Relaxed structures: LaScAl2O6

In LaScAl2O6, every Sc atom was replaced by Lu or Bi. Each began in the structure of LaScAl2O6, and the atoms and the lattice relaxed within its symmetry.

LaLuAl2O6 (R32), held on the lattice of LaScAl2O6, relaxed in PBE (doubtful):
{"group": "R32", "cell": {"a": 5.296, "c": 13.0}, "sites": [["Al", "6c", 0, 0, 0.2498], ["La", "3b", 0, 0, 0.5], ["Lu", "3a", 0, 0, 0], ["O", "9d", 0, 0.4205, 0], ["O", "9e", 0, 0.5503, 0.5]]}
